Relaxed structures: InAlN2

One point defect at a time was put into InAlN2: N vacancy (next to 4 In); In-on-Al antisite (site 1 of 2); In-on-Al antisite (site 2 of 2). The perfect cell has 32 atoms. Its lattice was held, and the atoms relaxed.

InAlN2 (R3m), relaxed in r2SCAN:
{"group": "R3m", "cell": {"a": 3.302, "c": 32.886}, "sites": [["Al", "3a", 0, 0, 0.2534], ["Al", "3a", 0, 0, 0.9952], ["In", "3a", 0, 0, 0.5037], ["In", "3a", 0, 0, 0.7453], ["N", "3a", 0, 0, 0.197], ["N", "3a", 0, 0, 0.4388], ["N", "3a", 0, 0, 0.6789], ["N", "3a", 0, 0, 0.9378]]}

A neutral N vacancy (next to 4 In) in InAlN2 (R3m), 32-atom cell, spin-polarized, relaxed in r2SCAN:
{"group": "R3m", "cell": {"a": 6.604, "c": 32.886}, "sites": [["Al", "3a", 0, 0, 0.2467], ["Al", "3a", 0, 0, 0.5042], ["Al", "9b", 0.0004, 0.5002, 0.2463], ["Al", "9b", 0.1669, 0.3338, 0.8382], ["In", "3a", 0, 0, 0.7554], ["In", "3a", 0, 0, 0.9961], ["In", "9b", 0.0006, 0.5003, 0.9966], ["In", "9b", 0.0218, 0.5109, 0.7541], ["N", "3a", 0, 0, 0.3032], ["N", "3a", 0, 0, 0.5618], ["N", "3a", 0, 0, 0.8214], ["N", "9b", 0.0018, 0.5009, 0.3029], ["N", "9b", 0.0036, 0.5018, 0.062], ["N", "9b", 0.1667, 0.3334, 0.8955], ["N", "9b", 0.1668, 0.3336, 0.1544]]}

A neutral N vacancy (next to 4 In) in InAlN2 (R3m), 32-atom cell, spin-polarized, relaxed in PBEsol:
{"group": "R3m", "cell": {"a": 6.603, "c": 32.827}, "sites": [["Al", "3a", 0, 0, 0.4962], ["Al", "3a", 0, 0, 0.7533], ["Al", "9b", 0.0003, 0.5001, 0.4955], ["Al", "9b", 0.1667, 0.3335, 0.0871], ["In", "3a", 0, 0, 0.0038], ["In", "3a", 0, 0, 0.2448], ["In", "9b", 0.1671, 0.3342, 0.3365], ["In", "9b", 0.1776, 0.3553, 0.5795], ["N", "3a", 0, 0, 0.1787], ["N", "3a", 0, 0, 0.4381], ["N", "3a", 0, 0, 0.6966], ["N", "9b", 0.0001, 0.5, 0.4377], ["N", "9b", 0.1667, 0.3335, 0.5125], ["N", "9b", 0.1674, 0.3347, 0.03], ["N", "9b", 0.1685, 0.337, 0.2712]]}

A neutral In-on-Al antisite (site 1 of 2) in InAlN2 (R3m), 32-atom cell, relaxed in r2SCAN:
{"group": "R3m", "cell": {"a": 6.604, "c": 32.886}, "sites": [["Al", "3a", 0, 0, 0.7466], ["Al", "9b", 0.1675, 0.3351, 0.0811], ["Al", "9b", 0.1678, 0.3356, 0.338], ["In", "3a", 0, 0, 0.0037], ["In", "3a", 0, 0, 0.2551], ["In", "3a", 0, 0, 0.4963], ["In", "9b", 0.0001, 0.5, 0.4964], ["In", "9b", 0.0035, 0.5018, 0.2535], ["N", "3a", 0, 0, 0.0679], ["N", "3a", 0, 0, 0.3213], ["N", "3a", 0, 0, 0.56], ["N", "3a", 0, 0, 0.8031], ["N", "9b", 0.0004, 0.5002, 0.0622], ["N", "9b", 0.0282, 0.5141, 0.319], ["N", "9b", 0.1671, 0.3342, 0.8946], ["N", "9b", 0.1672, 0.3344, 0.1372]]}

A neutral In-on-Al antisite (site 1 of 2) in InAlN2 (R3m), 32-atom cell, relaxed in PBEsol:
{"group": "R3m", "cell": {"a": 6.603, "c": 32.827}, "sites": [["Al", "3a", 0, 0, 0.2534], ["Al", "9b", 0.0017, 0.5008, 0.9956], ["Al", "9b", 0.002, 0.501, 0.2523], ["In", "3a", 0, 0, 0.5036], ["In", "3a", 0, 0, 0.745], ["In", "3a", 0, 0, 0.9963], ["In", "9b", 0.1667, 0.3335, 0.8368], ["In", "9b", 0.1684, 0.3367, 0.0798], ["N", "3a", 0, 0, 0.1967], ["N", "3a", 0, 0, 0.44], ["N", "3a", 0, 0, 0.6789], ["N", "3a", 0, 0, 0.932], ["N", "9b", 0.0008, 0.5004, 0.4387], ["N", "9b", 0.001, 0.5005, 0.196], ["N", "9b", 0.1669, 0.3338, 0.271], ["N", "9b", 0.1805, 0.3611, 0.0145]]}

A neutral In-on-Al antisite (site 2 of 2) in InAlN2 (R3m), 32-atom cell, relaxed in r2SCAN:
{"group": "R3m", "cell": {"a": 6.604, "c": 32.886}, "sites": [["Al", "3a", 0, 0, 0.0048], ["Al", "9b", 0.0046, 0.5023, 0.0038], ["Al", "9b", 0.1678, 0.3356, 0.0795], ["In", "3a", 0, 0, 0.2548], ["In", "3a", 0, 0, 0.4956], ["In", "3a", 0, 0, 0.7464], ["In", "9b", 0.0011, 0.5006, 0.2547], ["In", "9b", 0.17, 0.34, 0.8311], ["N", "3a", 0, 0, 0.062], ["N", "3a", 0, 0, 0.3197], ["N", "3a", 0, 0, 0.5607], ["N", "3a", 0, 0, 0.8099], ["N", "9b", 0.0006, 0.5003, 0.3211], ["N", "9b", 0.001, 0.5005, 0.8027], ["N", "9b", 0.0266, 0.5133, 0.0604], ["N", "9b", 0.167, 0.334, 0.8955]]}

A neutral In-on-Al antisite (site 2 of 2) in InAlN2 (R3m), 32-atom cell, relaxed in PBEsol:
{"group": "R3m", "cell": {"a": 6.603, "c": 32.827}, "sites": [["Al", "3a", 0, 0, 0.9955], ["Al", "9b", 0.0017, 0.5009, 0.2538], ["Al", "9b", 0.1689, 0.3377, 0.3297], ["In", "3a", 0, 0, 0.2537], ["In", "3a", 0, 0, 0.5043], ["In", "3a", 0, 0, 0.7453], ["In", "9b", 0.0065, 0.5032, 0.5022], ["In", "9b", 0.1672, 0.3345, 0.0786], ["N", "3a", 0, 0, 0.1902], ["N", "3a", 0, 0, 0.4393], ["N", "3a", 0, 0, 0.6804], ["N", "3a", 0, 0, 0.9379], ["N", "9b", 0.0006, 0.5003, 0.4378], ["N", "9b", 0.1669, 0.3339, 0.0123], ["N", "9b", 0.1672, 0.3344, 0.5304], ["N", "9b", 0.1798, 0.3595, 0.2729]]}
